Trigonal MnFeO3 from first principles

The starting structure is that of Fe2O3 (R-3c), with half of the Fe replaced by Mn in one ordered arrangement.

Method
The geometry is from PBEsol (VASP, 520 eV cutoff) under symmetry constraints. Single-point runs followed with PBE+U (GPAW; U = 4.0 eV on Fe 3d, U = 3.9 eV on Mn 3d) and r2SCAN (VASP). Values from the machine-learned potential PET-OMat-S follow a separate relaxation.

Computing times, on virtual CPUs of a shared server
Method | k-points | One run
PBEsol (VASP) | 9×9×9 | not given
PBE+U (GPAW) | 9×9×9 | 5.2 min on 8 CPUs
r2SCAN (VASP) | 9×9×9 | not given
PET-OMat-S | n/a | under 1 s on 1 CPU
One run is the wall time to compute the 10-atom cell from scratch, at fixed geometry with those k-points, plus any analysis of its bands, orbitals and charges, which differs between methods.

A machine-learned potential finds that this structure, once disturbed, distorts and gains at least 16 meV per atom. The density of states is a broadened average over interpolated bands, and can be 20% or more from the value at the Fermi level itself. The orbitals' densities at the program's own Fermi level add up to more than the PBEsol density of states. Two such values in three are over 10% too low, and some by half. PBEsol often misses the gap of magnetic compounds like this one. The formation energy's elemental references include antiferromagnetic fcc Mn. Bulk MnFeO3 was computed with parallel spins. At its relaxed geometry under PBEsol, one antiparallel start ends about 180 meV per magnetic atom higher, and no other order was tried.

Structure
The crystal is trigonal, R3c (No. 161, hexagonal axes), with a = 4.950 Å, c = 13.387 Å. Its sites are O 18b (0.3460, 0.0391, 0.0799); Mn 6a (0, 0, 0.1537); Fe 6a (0, 0, 0.3566).

Properties
Formation energy (eV/atom): PBEsol gives −1.451
Spin moment per atom (μB): PBEsol gives 1.40, PBE+U gives 1.75, r2SCAN gives 1.60
Volume per atom (Å³): PBEsol gives 9.47, PET-OMat-S gives 10.67
Density of states at E_F (states/eV per atom): PBEsol gives 0.52, PBE+U gives 0.37, r2SCAN gives 0.58

It has no band gap in PBEsol, and the states at the Fermi level are mainly Fe d and Mn d.

Stability
At 0 K, PET-OMat-S finds it unstable, with imaginary vibration at the zone centre (down to 466i cm⁻¹).